Crystal record: LiMg2Ag3 (P-3m1)

This crystal was built from MgAg (Pm-3m) by replacing 33.3% of the Mg by Li in an ordered pattern.

VASP relaxed the cell in PBE, with PBE PAW potentials (Li_sv, Mg, Ag), a 520 eV cutoff, Gaussian smearing of 0.1 eV. A copy was also relaxed with the machine-learned potential MACE-MPA-0.

Computing times, on virtual CPUs of a shared server
Method | k-points | Work | Runs | Total CPU time
PBE (VASP) | 9×9×7 | 4 cells of 6 atoms, relaxed, some with phonons, elastic constants and plasma energy | 85 | 13 h
r2SCAN (VASP) | 9×9×7 | 2 cells of 6 atoms, relaxed | 10 | 42 min
MACE-MPA-0 | n/a | 3 cells of 6 atoms, relaxed, some with phonons and elastic constants | 36 | 2 min
This crystal was computed as one of a series. A total includes any relaxation, mostly from another method's geometry, and further runs for band edges, spin states, other properties or references, whose cells and meshes can differ.

The plasma energy is the unscreened one, from the bands' slopes on the Fermi surface, which was sampled on a fine grid of its own, and not on the k-mesh. It is not the plasmon's energy, which is shifted by transitions between bands. Among metals that have been measured, Drude fits to optical data mostly come within 10% of such values for simple and noble metals. They are up to about 40% lower for transition metals and their compounds, and lower still for strongly correlated ones. The mean over directions is a root mean square. The product ρλ of resistivity and mean free path follows from the Fermi surface alone, which was sampled on a fine grid of its own, and not on the k-mesh. It assumes one mean free path λ for all electrons, and gives neither ρ nor λ by itself. The smaller it is, the less resistivity a thin film's or wire's surfaces add. As a guide to real films it is rough: among metals that have been measured, fits to resistivity against thickness match it for some, and are larger for most, at times tenfold. The mean over directions is a harmonic one.

The crystal is trigonal (P-3m1). Its primitive cell in extended XYZ format, in Å:
6
Lattice="3.2815 0 3.2815 0 3.2815 3.2815 -3.307 -3.307 3.307" pbc="T T T"
Li -1.662 -1.662 4.943
Mg 1.644 1.644 4.919
Mg -1.661 -1.661 1.661
Ag -3.287 -3.287 3.287
Ag -0.008 -0.008 3.29
Ag -0.037 -0.037 6.6

At 0 K, PBE finds no imaginary vibration at the zone centre.

Property | PBE | MACE-MPA-0
Formation energy (eV/atom) | −0.247 | −0.247
Volume per atom (Å³) | 17.80 | 17.88
Drude plasma energy (mean over directions), in eV | 7.86 | n/a
Resistivity times mean free path, ρλ (mean over directions), in 10⁻¹⁶ Ω m² | 9.39 | n/a

It has no band gap in PBE. Local-orbital LDA in the program SIESTA disagrees on the volume per atom, giving 16.26 Å³.